Relaxed structures: InTiF5

In InTiF5, every Ti atom was replaced by Zr, Sn or Hf. Each began in the structure of InTiF5, and the atoms and the lattice relaxed within its symmetry.

InTiF5 (Imm2), relaxed in r2SCAN (our DFT code):
{"group": "Imm2", "cell": {"a": 7.664, "b": 8.943, "c": 3.909}, "sites": [["F", "2b", 0, 0.5, 0.5041], ["F", "4c", 0.2419, 0.5, 0.9984], ["F", "4d", 0, 0.2952, 0.0141], ["In", "2a", 0, 0, 0.0012], ["Ti", "2b", 0, 0.5, 0.0002]]}

InTiF5 (Imm2), relaxed in r2SCAN+SOC (our DFT code):
{"group": "Imm2", "cell": {"a": 7.664, "b": 8.942, "c": 3.909}, "sites": [["F", "2b", 0, 0.5, 0.5041], ["F", "4c", 0.2419, 0.5, 0.9983], ["F", "4d", 0, 0.2952, 0.0141], ["In", "2a", 0, 0, 0.0013], ["Ti", "2b", 0, 0.5, 0.0002]]}

InZrF5 (Imm2), relaxed in PBEsol (our DFT code):
{"group": "Imm2", "cell": {"a": 7.779, "b": 9.163, "c": 4.183}, "sites": [["F", "2b", 0, 0.5, 0.4994], ["F", "4c", 0.2447, 0, 0.4569], ["F", "4d", 0, 0.2865, 0.0521], ["In", "2a", 0, 0, 0.0171], ["Zr", "2b", 0, 0.5, 0.996]]}

InZrF5 (Imm2), relaxed in r2SCAN+SOC (our DFT code):
{"group": "Imm2", "cell": {"a": 7.79, "b": 9.172, "c": 4.201}, "sites": [["F", "2b", 0, 0.5, 0.4991], ["F", "4c", 0.2453, 0, 0.4447], ["F", "4d", 0, 0.287, 0.0623], ["In", "2a", 0, 0, 0.0214], ["Zr", "2b", 0, 0.5, 0.996]]}

InZrF5 (Imm2), relaxed in vdW-DF (SIESTA):
{"group": "Imm2", "cell": {"a": 7.962, "b": 9.435, "c": 4.275}, "sites": [["F", "2b", 0, 0.5, 0.5052], ["F", "4c", 0.2454, 0, 0.4796], ["F", "4d", 0, 0.2882, 0.0404], ["In", "2a", 0, 0, 0.9841], ["Zr", "2b", 0, 0.5, 0.0014]]}

InSnF5 (Immm), relaxed in PBEsol (our DFT code):
{"group": "Immm", "cell": {"a": 4.144, "b": 7.592, "c": 9.053}, "sites": [["F", "2c", 0, 0, 0.5], ["F", "4g", 0, 0.2405, 0], ["F", "4j", 0, 0.5, 0.215], ["In", "2b", 0, 0.5, 0.5], ["Sn", "2d", 0, 0.5, 0]]}

InSnF5 (Immm), relaxed in r2SCAN+SOC (our DFT code):
{"group": "Immm", "cell": {"a": 4.121, "b": 7.669, "c": 9.088}, "sites": [["F", "2c", 0, 0, 0.5], ["F", "4g", 0, 0.2448, 0], ["F", "4j", 0, 0.5, 0.2132], ["In", "2b", 0, 0.5, 0.5], ["Sn", "2d", 0, 0.5, 0]]}

InSnF5 (Immm), relaxed in vdW-DF (SIESTA):
{"group": "Immm", "cell": {"a": 4.311, "b": 7.734, "c": 9.363}, "sites": [["F", "2c", 0, 0, 0.5], ["F", "4g", 0, 0.2377, 0], ["F", "4j", 0, 0.5, 0.2137], ["In", "2b", 0, 0.5, 0.5], ["Sn", "2d", 0, 0.5, 0]]}

InHfF5 (Imm2), relaxed in r2SCAN+SOC (our DFT code):
{"group": "Imm2", "cell": {"a": 7.827, "b": 9.172, "c": 4.152}, "sites": [["F", "2b", 0, 0.5, 0.4996], ["F", "4c", 0.2476, 0, 0.4537], ["F", "4d", 0, 0.2872, 0.0523], ["Hf", "2b", 0, 0.5, 0.9973], ["In", "2a", 0, 0, 0.0215]]}

InHfF5 (Imm2), held on the lattice of InTiF5, relaxed in r2SCAN (our DFT code):
{"group": "Imm2", "cell": {"a": 7.664, "b": 8.943, "c": 3.909}, "sites": [["F", "2b", 0, 0.5, 0.5067], ["F", "4c", 0.2431, 0, 0.4519], ["F", "4d", 0, 0.282, 0.0705], ["Hf", "2b", 0, 0.5, 0.0058], ["In", "2a", 0, 0, 0.9732]]}

InHfF5 (Imm2), held on the lattice of InTiF5, relaxed in PBEsol (our DFT code):
{"group": "Imm2", "cell": {"a": 7.616, "b": 8.923, "c": 3.906}, "sites": [["F", "2b", 0, 0.5, 0.5066], ["F", "4c", 0.241, 0, 0.4599], ["F", "4d", 0, 0.2814, 0.0639], ["Hf", "2b", 0, 0.5, 0.0055], ["In", "2a", 0, 0, 0.9708]]}

InHfF5 (Imm2), held on the lattice of InTiF5, relaxed in r2SCAN+SOC (our DFT code):
{"group": "Imm2", "cell": {"a": 7.664, "b": 8.941, "c": 3.909}, "sites": [["F", "2b", 0, 0.5, 0.5067], ["F", "4c", 0.2432, 0, 0.4516], ["F", "4d", 0, 0.282, 0.0705], ["Hf", "2b", 0, 0.5, 0.0057], ["In", "2a", 0, 0, 0.9739]]}

InHfF5 (Imm2), held on the lattice of InTiF5, relaxed in vdW-DF (SIESTA):
{"group": "Imm2", "cell": {"a": 7.69, "b": 9.147, "c": 4.124}, "sites": [["F", "2b", 0, 0.5, 0.5089], ["F", "4c", 0.2405, 0, 0.4614], ["F", "4d", 0, 0.2845, 0.0667], ["Hf", "2b", 0, 0.5, 0.0069], ["In", "2a", 0, 0, 0.9585]]}
